Relaxed structures: In6GaSb7

In In6GaSb7, one In atom in 18 (site 1 of 3) was replaced by Zn, Sn or Hg. All runs used one cell of 42 atoms, in which the atoms and the lattice relaxed.

In6GaSb7 (C2/m), relaxed in r2SCAN:
{"group": "C2/m", "cell": {"a": 13.993, "b": 4.278, "c": 12.94, "beta": 95.07}, "sites": [["Ga", "2b", 0, 0.5, 0], ["In", "4i", 0.0697, 0, 0.2846], ["In", "4i", 0.1422, 0.5, 0.5745], ["In", "4i", 0.2197, 0, 0.8592], ["Sb", "2c", 0, 0, 0.5], ["Sb", "4i", 0.0705, 0.5, 0.7972], ["Sb", "4i", 0.1337, 0, 0.0651], ["Sb", "4i", 0.214, 0.5, 0.3556]]}

In6GaSb7 (C2/m), relaxed in PBEsol:
{"group": "C2/m", "cell": {"a": 13.921, "b": 4.24, "c": 12.786, "beta": 95.18}, "sites": [["Ga", "2b", 0, 0.5, 0], ["In", "4i", 0.069, 0, 0.2839], ["In", "4i", 0.142, 0.5, 0.5764], ["In", "4i", 0.2218, 0, 0.8588], ["Sb", "2c", 0, 0, 0.5], ["Sb", "4i", 0.0721, 0.5, 0.7976], ["Sb", "4i", 0.1325, 0, 0.064], ["Sb", "4i", 0.2125, 0.5, 0.3576]]}

In6GaSb7 (C2/m), relaxed in r2SCAN+D4:
{"group": "C2/m", "cell": {"a": 13.944, "b": 4.256, "c": 12.876, "beta": 95.06}, "sites": [["Ga", "2b", 0, 0.5, 0], ["In", "4i", 0.0693, 0, 0.2843], ["In", "4i", 0.1423, 0.5, 0.5749], ["In", "4i", 0.2203, 0, 0.8593], ["Sb", "2c", 0, 0, 0.5], ["Sb", "4i", 0.0713, 0.5, 0.7971], ["Sb", "4i", 0.1333, 0, 0.065], ["Sb", "4i", 0.2135, 0.5, 0.3559]]}

Zn substituting for In (site 1 of 3) in In6GaSb7 (C2/m), 1 in 18, relaxed in PBEsol (doubtful: this method may have relaxed the cell to another structure than the given one):
42
Lattice="6.9611 -6.3066 0.0398 -6.9611 -6.3066 -0.0398 1.1967 0 -12.6864" pbc="T T T"
Ga 1.209 -10.479 -12.65
Ga 1.209 -2.134 -12.65
Sb 2.965 -8.353 -11.873
Sb -3.995 -6.307 -11.908
Sb 2.965 -4.26 -11.873
In -2.077 -8.441 -10.934
In -2.077 -4.172 -10.934
In 4.891 -6.307 -10.725
Sb -0.054 -6.307 -10.256
Sb -0.032 -10.49 -10.073
Sb -0.032 -2.123 -10.073
In 1.828 -8.345 -9.079
In -5.127 -6.307 -9.09
In 1.828 -4.268 -9.079
Sb -3.238 -8.448 -8.174
Sb -3.238 -4.165 -8.174
Sb 3.72 -6.307 -7.93
In -1.298 -6.307 -7.417
In -1.203 -10.45 -7.269
In -1.203 -2.164 -7.269
Sb 0.685 -8.261 -6.301
Sb -6.346 -6.307 -6.318
Sb 0.685 -4.352 -6.301
In 2.484 -10.473 -5.354
Zn 2.473 -6.307 -5.372
In 2.484 -2.14 -5.354
Sb 4.336 -8.249 -4.553
Sb -2.542 -6.307 -4.613
Sb 4.336 -4.364 -4.553
In -0.711 -8.483 -3.663
In -0.711 -4.13 -3.663
In 6.36 -6.307 -3.482
Sb 1.249 -6.307 -2.784
Sb 1.252 -10.468 -2.544
Sb 1.252 -2.145 -2.544
In 3.254 -8.342 -1.777
In -3.715 -6.307 -1.843
In 3.254 -4.271 -1.777
Sb -1.786 -8.43 -0.864
Sb -1.786 -4.183 -0.864
Sb 5.203 -6.307 -0.673
Ga 0.014 -6.307 -0.17

Sn substituting for In (site 1 of 3) in In6GaSb7 (C2/m), 1 in 18, relaxed in r2SCAN:
42
Lattice="7.0314 -6.4227 0.025 -7.0314 -6.4227 -0.025 1.2357 0 -12.8271" pbc="T T T"
Ga 1.238 -6.423 -12.806
Sb 3.029 -8.572 -11.986
Sb -4.002 -6.423 -12.009
Sb 3.029 -4.273 -11.986
In -2.031 -8.557 -11.035
In 4.988 -6.423 -11.021
In -2.031 -4.288 -11.035
Sb -0.03 -10.71 -10.221
Sb -0.013 -6.423 -10.223
Sb -0.03 -2.135 -10.221
In 1.849 -8.576 -9.182
In -5.174 -6.423 -9.202
In 1.849 -4.27 -9.182
Sb -3.233 -8.559 -8.274
Sb -3.233 -4.287 -8.274
Sb 3.771 -6.423 -8.236
In -1.305 -10.719 -7.393
In -1.294 -6.423 -7.378
In -1.305 -2.127 -7.393
Sb 0.612 -8.574 -6.412
Sb 0.612 -4.272 -6.412
Sb 0.618 0 -6.41
In 2.529 -10.708 -5.447
Sn 2.53 -6.423 -5.442
In 2.529 -2.137 -5.447
Sb 4.481 -8.575 -4.56
Sb -2.562 -6.423 -4.572
Sb 4.481 -4.27 -4.56
In -0.607 -8.55 -3.641
In 6.407 -6.423 -3.618
In -0.607 -4.296 -3.641
Sb 1.252 -10.708 -2.606
Sb 1.283 -6.423 -2.617
Sb 1.252 -2.138 -2.606
In 3.281 -8.575 -1.792
In -3.766 -6.423 -1.815
In 3.281 -4.27 -1.792
Sb -1.789 -8.558 -0.845
Sb 5.233 -6.423 -0.814
Sb -1.789 -4.287 -0.845
Ga -0.001 -10.709 -0.001
Ga -0.001 -2.136 -0.001

Sn substituting for In (site 1 of 3) in In6GaSb7 (C2/m), 1 in 18, relaxed in PBEsol:
42
Lattice="6.9764 -6.3748 0.0148 -6.9764 -6.3748 -0.0148 1.2443 0 -12.6869" pbc="T T T"
Ga 1.263 -6.375 -12.668
Sb 3.013 -8.52 -11.87
Sb -3.972 -6.375 -11.886
Sb 3.013 -4.23 -11.87
In -2.022 -8.482 -10.901
In 4.936 -6.375 -10.908
In -2.022 -4.268 -10.901
Sb -0.038 -10.627 -10.118
Sb 0.001 -6.375 -10.111
Sb -0.038 -2.122 -10.118
In 1.847 -8.521 -9.086
In -5.137 -6.375 -9.106
In 1.847 -4.229 -9.086
Sb -3.217 -8.483 -8.155
Sb -3.217 -4.267 -8.155
Sb 3.739 -6.375 -8.146
In -1.288 -10.633 -7.331
In -1.255 -6.375 -7.312
In -1.288 -2.117 -7.331
Sb 0.617 -8.517 -6.339
Sb 7.587 -6.375 -6.335
Sb 0.617 -4.233 -6.339
In 2.507 -10.639 -5.367
Sn 2.521 -6.375 -5.368
In 2.507 -2.111 -5.367
Sb 4.472 -8.527 -4.536
Sb -2.506 -6.375 -4.539
Sb 4.472 -4.223 -4.536
In -0.581 -8.482 -3.59
In 6.356 -6.375 -3.594
In -0.581 -4.267 -3.59
Sb 1.256 -10.637 -2.57
Sb 1.3 -6.375 -2.562
Sb 1.256 -2.113 -2.57
In 3.281 -8.526 -1.784
In -3.706 -6.375 -1.798
In 3.281 -4.223 -1.784
Sb -1.756 -8.487 -0.815
Sb 5.194 -6.375 -0.811
Sb -1.756 -4.262 -0.815
Ga -0.012 -10.634 -0.001
Ga -0.012 -2.116 -0.001

Hg substituting for In (site 1 of 3) in In6GaSb7 (C2/m), 1 in 18, relaxed in r2SCAN:
42
Lattice="6.9951 -6.3881 0.045 -6.9951 -6.3881 -0.045 1.196 0 -12.9364" pbc="T T T"
Ga 1.158 -6.388 -12.876
Sb 2.989 -8.53 -12.083
Sb -4.006 -6.388 -12.134
Sb 2.989 -4.246 -12.083
In -2.052 -8.529 -11.123
In 4.984 -6.388 -11.139
In -2.052 -4.248 -11.123
Sb 0.008 -10.628 -10.331
Sb -0.041 -6.388 -10.337
Sb 0.008 -2.149 -10.331
In -5.157 -6.388 -9.305
In 1.847 -8.507 -9.226
In 1.847 -4.27 -9.226
Sb -3.213 -8.511 -8.364
Sb 3.846 -6.388 -8.448
Sb -3.213 -4.265 -8.364
In -1.297 -10.64 -7.433
In -1.314 -6.388 -7.405
In -1.297 -2.136 -7.433
Sb 0.625 -8.493 -6.459
Sb -6.39 -6.388 -6.532
Sb 0.625 -4.284 -6.459
In 2.498 -10.653 -5.491
Hg 2.505 -6.388 -5.507
In 2.498 -2.123 -5.491
Sb 4.396 -8.49 -4.575
Sb -2.576 -6.388 -4.604
Sb 4.396 -4.286 -4.575
In -0.641 -8.523 -3.694
In 6.37 -6.388 -3.671
In -0.641 -4.253 -3.694
Sb 1.215 -10.654 -2.621
Sb 1.215 -2.123 -2.621
Sb 1.13 -6.388 -2.465
In 3.221 -8.503 -1.821
In -3.753 -6.388 -1.843
In 3.221 -4.273 -1.821
Sb -1.828 -8.542 -0.852
Sb -1.828 -4.234 -0.852
Sb 5.207 -6.388 -0.802
Ga 0.011 -10.64 -0.016
Ga 0.011 -2.136 -0.016

Hg substituting for In (site 1 of 3) in In6GaSb7 (C2/m), 1 in 18, relaxed in PBEsol:
42
Lattice="6.9631 -6.3216 0.051 -6.9631 -6.3216 -0.051 1.1782 0 -12.7595" pbc="T T T"
Ga 1.188 -10.523 -12.756
Ga 1.188 -2.12 -12.756
Sb -4.015 -6.322 -11.98
Sb 2.948 -8.408 -11.936
Sb 2.948 -4.235 -11.936
In -2.089 -8.446 -10.983
In -2.089 -4.197 -10.983
In 4.905 -6.322 -10.912
Sb -0.039 -10.519 -10.174
Sb -0.075 -6.322 -10.226
Sb -0.039 -2.124 -10.174
In -5.154 -6.322 -9.178
In 1.814 -8.401 -9.124
In 1.814 -4.242 -9.124
Sb -3.249 -8.441 -8.233
Sb 3.76 -6.322 -8.182
Sb -3.249 -4.202 -8.233
In -1.275 -10.52 -7.352
In -1.315 -6.322 -7.379
In -1.275 -2.123 -7.352
Sb 0.61 -8.388 -6.375
Sb -6.361 -6.322 -6.421
Sb 0.61 -4.256 -6.375
In 2.474 -10.521 -5.389
Hg 2.48 -6.322 -5.399
In 2.474 -2.122 -5.389
Sb -2.555 -6.322 -4.593
Sb 4.405 -8.387 -4.529
Sb 4.405 -4.256 -4.529
In -0.649 -8.441 -3.643
In 6.355 -6.322 -3.565
In -0.649 -4.202 -3.643
Sb 1.243 -10.523 -2.567
Sb 1.196 -6.322 -2.576
Sb 1.243 -2.12 -2.567
In 3.249 -8.403 -1.785
In -3.71 -6.322 -1.833
In 3.249 -4.24 -1.785
Sb -1.792 -8.445 -0.837
Sb -1.792 -4.199 -0.837
Sb 5.202 -6.322 -0.747
Ga -0.02 -6.322 -0.022

Hg substituting for In (site 1 of 3) in In6GaSb7 (C2/m), 1 in 18, relaxed in r2SCAN+D4:
42
Lattice="6.9721 -6.359 0.0382 -6.9721 -6.359 -0.0382 1.204 0 -12.8451" pbc="T T T"
Ga 1.175 -6.359 -12.807
Sb 2.985 -8.486 -11.997
Sb -3.984 -6.359 -12.037
Sb 2.985 -4.232 -11.997
In 4.97 -6.359 -11.055
In -2.039 -8.49 -11.045
In -2.039 -4.228 -11.045
Sb -0.041 -6.359 -10.259
Sb 0.002 -10.58 -10.249
Sb 0.002 -2.138 -10.249
In 1.843 -8.465 -9.165
In -5.138 -6.359 -9.231
In 1.843 -4.253 -9.165
Sb 3.827 -6.359 -8.364
Sb -3.208 -8.475 -8.296
Sb -3.208 -4.243 -8.296
In -1.285 -10.589 -7.383
In -1.302 -6.359 -7.369
In -1.285 -2.129 -7.383
Sb -6.365 -6.359 -6.475
Sb 0.626 -8.452 -6.413
Sb 0.626 -4.266 -6.413
Hg 2.504 -6.359 -5.466
In 2.495 -10.602 -5.45
In 2.495 -2.116 -5.45
Sb -2.555 -6.359 -4.58
Sb 4.395 -8.452 -4.548
Sb 4.395 -4.266 -4.548
In -0.634 -8.485 -3.665
In -0.634 -4.233 -3.665
In 6.355 -6.359 -3.642
Sb 1.227 -10.604 -2.607
Sb 1.227 -2.114 -2.607
Sb 1.15 -6.359 -2.486
In 3.217 -8.465 -1.805
In -3.732 -6.359 -1.825
In 3.217 -4.253 -1.805
Sb -1.81 -8.501 -0.846
Sb 5.194 -6.359 -0.802
Sb -1.81 -4.217 -0.846
Ga 0.01 -10.595 -0.013
Ga 0.01 -2.123 -0.013
